Relaxed structures: SrTiO3

In SrTiO3, every Sr atom was replaced by Mg or Ca. Each began in the structure of SrTiO3, and the atoms and the lattice relaxed within its symmetry.

SrTiO3 (P4mm), relaxed in r2SCAN (our DFT code):
{"group": "P4mm", "cell": {"a": 3.904, "c": 3.922}, "sites": [["O", "1a", 0, 0, 0.5648], ["O", "2c", 0, 0.5, 0.0648], ["Sr", "1b", 0.5, 0.5, 0.581], ["Ti", "1a", 0, 0, 0.0847]]}

SrTiO3 (P4mm), relaxed in AM05 (VASP):
{"group": "P4mm", "cell": {"a": 3.896, "c": 3.922}, "sites": [["O", "1a", 0, 0, 0.5639], ["O", "2c", 0, 0.5, 0.0628], ["Sr", "1b", 0.5, 0.5, 0.5839], ["Ti", "1a", 0, 0, 0.0867]]}

SrTiO3 (P4mm), relaxed in r2SCAN+D3(BJ)-ATM (our DFT code):
{"group": "P4mm", "cell": {"a": 3.896, "c": 3.908}, "sites": [["O", "1a", 0, 0, 0.5663], ["O", "2c", 0, 0.5, 0.0661], ["Sr", "1b", 0.5, 0.5, 0.5792], ["Ti", "1a", 0, 0, 0.0824]]}

MgTiO3 (P4mm), unstable to distortion according to a learned potential, relaxed in AM05 (VASP):
{"group": "P4mm", "cell": {"a": 3.693, "c": 4.57}, "sites": [["Mg", "1b", 0.5, 0.5, 0.7884], ["O", "1a", 0, 0, 0.4925], ["O", "2c", 0, 0.5, 0.9811], ["Ti", "1a", 0, 0, 0.1169]]}

MgTiO3 (P4mm), unstable to distortion according to a learned potential, relaxed in r2SCAN+D3(BJ)-ATM (our DFT code):
{"group": "P4mm", "cell": {"a": 3.684, "c": 4.516}, "sites": [["Mg", "1b", 0.5, 0.5, 0.784], ["O", "1a", 0, 0, 0.4971], ["O", "2c", 0, 0.5, 0.9809], ["Ti", "1a", 0, 0, 0.1171]]}

CaTiO3 (P4mm), unstable to distortion according to a learned potential, relaxed in r2SCAN+D3(BJ)-ATM (our DFT code):
{"group": "P4mm", "cell": {"a": 3.816, "c": 3.981}, "sites": [["Ca", "1b", 0.5, 0.5, 0.6475], ["O", "1a", 0, 0, 0.5502], ["O", "2c", 0, 0.5, 0.0319], ["Ti", "1a", 0, 0, 0.0983]]}

CaTiO3 (P4mm), held on the lattice of SrTiO3, relaxed in r2SCAN (our DFT code):
{"group": "P4mm", "cell": {"a": 3.904, "c": 3.924}, "sites": [["Ca", "1b", 0.5, 0.5, 0.6487], ["O", "1a", 0, 0, 0.5506], ["O", "2c", 0, 0.5, 0.0345], ["Ti", "1a", 0, 0, 0.0917]]}

CaTiO3 (P4mm), held on the lattice of SrTiO3, relaxed in PBEsol (our DFT code):
{"group": "P4mm", "cell": {"a": 3.888, "c": 3.904}, "sites": [["Ca", "1b", 0.5, 0.5, 0.6534], ["O", "1a", 0, 0, 0.5515], ["O", "2c", 0, 0.5, 0.0322], ["Ti", "1a", 0, 0, 0.0908]]}

CaTiO3 (P4mm), held on the lattice of SrTiO3, relaxed in r2SCAN+D3(BJ)-ATM (our DFT code):
{"group": "P4mm", "cell": {"a": 3.896, "c": 3.908}, "sites": [["Ca", "1b", 0.5, 0.5, 0.6449], ["O", "1a", 0, 0, 0.5523], ["O", "2c", 0, 0.5, 0.036], ["Ti", "1a", 0, 0, 0.0908]]}
